Relaxed structures: TaNbS5

In TaNbS5, every Nb atom was replaced by V, Sb or Bi. Each began in the structure of TaNbS5, and the atoms and the lattice relaxed within its symmetry.

TaVS5 (Amm2), spin-polarized, unstable to distortion according to a learned potential, relaxed in PBE (VASP):
{"group": "Amm2", "cell": {"a": 4.671, "b": 4.738, "c": 15.211}, "sites": [["S", "2a", 0, 0, 0.0022], ["S", "2a", 0, 0, 0.3123], ["S", "2a", 0, 0, 0.6818], ["S", "2b", 0.5, 0, 0.1508], ["S", "2b", 0.5, 0, 0.8463], ["Ta", "2a", 0, 0, 0.8523], ["V", "2a", 0, 0, 0.1544]]}

TaVS5 (Pm), held on the lattice of TaNbS5, spin-polarized, relaxed in PBE (VASP):
{"group": "Pm", "cell": {"a": 4.914, "b": 4.764, "c": 7.795, "beta": 108.32}, "sites": [["S", "1a", 0.3354, 0, 0.134], ["S", "1a", 0.6729, 0, 0.8554], ["S", "1a", 0.998, 0, 0.5061], ["S", "1b", 0.1449, 0.5, 0.807], ["S", "1b", 0.8564, 0.5, 0.1913], ["Ta", "1a", 0.8917, 0, 0.1943], ["V", "1a", 0.1007, 0, 0.812]]}
